Relaxed structures: Ti2Co

In Ti2Co, one Ti atom in 16 (6-fold site) was replaced by Sc or W. All runs used one cell of 24 atoms, in which the atoms and the lattice relaxed.

Ti2Co (Fd-3m), relaxed in r2SCAN+SOC:
{"group": "Fd-3m", "origin": 2, "cell": {"a": 11.165}, "sites": [["Co", "32e", 0.0328, 0.0328, 0.2172], ["Ti", "16c", 0, 0, 0], ["Ti", "48f", 0.0619, 0.375, 0.875]]}

Sc substituting for Ti (6-fold site) in Ti2Co (Fd-3m), 1 in 16, relaxed in r2SCAN:
{"group": "R-3m", "cell": {"a": 8.007, "c": 19.108}, "sites": [["Co", "6c", 0, 0, 0.2851], ["Co", "18h", 0.0701, 0.535, 0.2639], ["Sc", "3b", 0, 0, 0.5], ["Ti", "9e", 0, 0.5, 0], ["Ti", "18h", 0.083, 0.5415, 0.6043], ["Ti", "18h", 0.0885, 0.5443, 0.8535]]}

Sc substituting for Ti (6-fold site) in Ti2Co (Fd-3m), 1 in 16, relaxed in PBEsol:
{"group": "R-3m", "cell": {"a": 7.935, "c": 19.001}, "sites": [["Co", "6c", 0, 0, 0.2856], ["Co", "18h", 0.0724, 0.5362, 0.2639], ["Sc", "3b", 0, 0, 0.5], ["Ti", "9e", 0, 0.5, 0], ["Ti", "18h", 0.0829, 0.5414, 0.6042], ["Ti", "18h", 0.0883, 0.5442, 0.8536]]}

Sc substituting for Ti (6-fold site) in Ti2Co (Fd-3m), 1 in 16, relaxed in r2SCAN+SOC:
{"group": "R-3m", "cell": {"a": 8.005, "c": 19.12}, "sites": [["Co", "6c", 0, 0, 0.2852], ["Co", "18h", 0.0704, 0.5352, 0.264], ["Sc", "3b", 0, 0, 0.5], ["Ti", "9e", 0, 0.5, 0], ["Ti", "18h", 0.0831, 0.5415, 0.6043], ["Ti", "18h", 0.0885, 0.5443, 0.8535]]}

Sc substituting for Ti (6-fold site) in Ti2Co (Fd-3m), 1 in 16, relaxed in HSE06:
{"group": "R-3m", "cell": {"a": 8.009, "c": 18.962}, "sites": [["Co", "6c", 0, 0, 0.2819], ["Co", "18h", 0.0621, 0.5311, 0.2629], ["Sc", "3b", 0, 0, 0.5], ["Ti", "9e", 0, 0.5, 0], ["Ti", "18h", 0.0842, 0.5421, 0.6038], ["Ti", "18h", 0.0904, 0.5452, 0.8531]]}

W substituting for Ti (6-fold site) in Ti2Co (Fd-3m), 1 in 16, relaxed in r2SCAN:
{"group": "R-3m", "cell": {"a": 7.879, "c": 19.447}, "sites": [["Co", "6c", 0, 0, 0.2202], ["Co", "18h", 0.0934, 0.5467, 0.7611], ["Ti", "9d", 0, 0.5, 0.5], ["Ti", "18h", 0.0835, 0.5418, 0.3543], ["Ti", "18h", 0.0846, 0.5423, 0.1042], ["W", "3a", 0, 0, 0]]}

W substituting for Ti (6-fold site) in Ti2Co (Fd-3m), 1 in 16, relaxed in PBEsol:
{"group": "R-3m", "cell": {"a": 7.812, "c": 19.341}, "sites": [["Co", "6c", 0, 0, 0.2179], ["Co", "18h", 0.0951, 0.5476, 0.7628], ["Ti", "9d", 0, 0.5, 0.5], ["Ti", "18h", 0.0812, 0.5406, 0.3547], ["Ti", "18h", 0.0842, 0.5421, 0.1043], ["W", "3a", 0, 0, 0]]}

W substituting for Ti (6-fold site) in Ti2Co (Fd-3m), 1 in 16, relaxed in r2SCAN+SOC:
{"group": "R-3m", "cell": {"a": 7.878, "c": 19.455}, "sites": [["Co", "6c", 0, 0, 0.2203], ["Co", "18h", 0.0936, 0.5468, 0.7611], ["Ti", "9d", 0, 0.5, 0.5], ["Ti", "18h", 0.0834, 0.5417, 0.3544], ["Ti", "18h", 0.0847, 0.5423, 0.1042], ["W", "3a", 0, 0, 0]]}

W substituting for Ti (6-fold site) in Ti2Co (Fd-3m), 1 in 16, relaxed in HSE06:
{"group": "R-3m", "cell": {"a": 7.837, "c": 19.486}, "sites": [["Co", "6c", 0, 0, 0.2249], ["Co", "18h", 0.0852, 0.5426, 0.7588], ["Ti", "9d", 0, 0.5, 0.5], ["Ti", "18h", 0.0868, 0.5434, 0.3541], ["Ti", "18h", 0.087, 0.5435, 0.1035], ["W", "3a", 0, 0, 0]]}
